Relaxed structures: Mg2Ge2PAs3

In Mg2Ge2PAs3, a fraction x of the As atoms was replaced by Bi. Every composition used one cell of 8 atoms with 3 of these sites, and the atoms and the lattice relaxed.

Mg2Ge2PAs3 (C2), relaxed in vdW-DF-cx (SIESTA):
{"group": "C2", "cell": {"a": 12.538, "b": 5.998, "c": 5.949, "beta": 117.83}, "sites": [["As", "2a", 0, 0.7162, 0], ["As", "4c", 0.2499, 0.2398, 0.2695], ["Ge", "4c", 0.1238, 0.4868, 0.3788], ["Mg", "4c", 0.1201, 0.9992, 0.8623], ["P", "2b", 0, 0.2712, 0.5]]}

Mg2Ge2PBiAs2 (C2), relaxed in PBEsol (our DFT code):
{"group": "C2", "cell": {"a": 12.572, "b": 6.019, "c": 6.151, "beta": 117.48}, "sites": [["As", "4c", 0.2469, 0.226, 0.2777], ["Bi", "2a", 0, 0.7374, 0], ["Ge", "4c", 0.1252, 0.4725, 0.3897], ["Mg", "4c", 0.1385, 0.02, 0.8488], ["P", "2b", 0, 0.2645, 0.5]]}

Mg2Ge2PBiAs2 (C2), relaxed in vdW-DF-cx (SIESTA):
{"group": "C2", "cell": {"a": 12.753, "b": 6.067, "c": 6.207, "beta": 117.29}, "sites": [["As", "4c", 0.2469, 0.225, 0.2757], ["Bi", "2a", 0, 0.7414, 0], ["Ge", "4c", 0.1246, 0.4729, 0.3876], ["Mg", "4c", 0.1388, 0.0198, 0.8483], ["P", "2b", 0, 0.2622, 0.5]]}

Mg2Ge2PBi2As (C2), relaxed in PBEsol (our DFT code):
{"group": "C2", "cell": {"a": 13.1, "b": 6.366, "c": 5.95, "beta": 116.34}, "sites": [["As", "2a", 0, 0.6975, 0], ["Bi", "4c", 0.2483, 0.7413, 0.7628], ["Ge", "4c", 0.119, 0.4854, 0.3755], ["Mg", "4c", 0.0882, 0.001, 0.8334], ["P", "2b", 0, 0.2862, 0.5]]}

Mg2Ge2PBi2As (C2), relaxed in vdW-DF-cx (SIESTA):
{"group": "C2", "cell": {"a": 13.278, "b": 6.418, "c": 6.009, "beta": 116.2}, "sites": [["As", "2a", 0, 0.7001, 0], ["Bi", "4c", 0.2483, 0.7406, 0.7657], ["Ge", "4c", 0.1202, 0.4854, 0.376], ["Mg", "4c", 0.0882, 0.001, 0.8325], ["P", "2b", 0, 0.285, 0.5]]}

Mg2Ge2PBi3 (C2), relaxed in PBEsol (our DFT code):
{"group": "C2", "cell": {"a": 13.195, "b": 6.56, "c": 6.21, "beta": 115.48}, "sites": [["Bi", "2a", 0, 0.7026, 0], ["Bi", "4c", 0.243, 0.7361, 0.7475], ["Ge", "4c", 0.123, 0.4665, 0.393], ["Mg", "4c", 0.1021, 0.0268, 0.8306], ["P", "2b", 0, 0.2775, 0.5]]}

Mg2Ge2PBi3 (C2), relaxed in vdW-DF-cx (SIESTA):
{"group": "C2", "cell": {"a": 13.348, "b": 6.626, "c": 6.259, "beta": 115.35}, "sites": [["Bi", "2a", 0, 0.7037, 0], ["Bi", "4c", 0.2421, 0.7361, 0.7498], ["Ge", "4c", 0.124, 0.466, 0.3929], ["Mg", "4c", 0.102, 0.0275, 0.832], ["P", "2b", 0, 0.2759, 0.5]]}
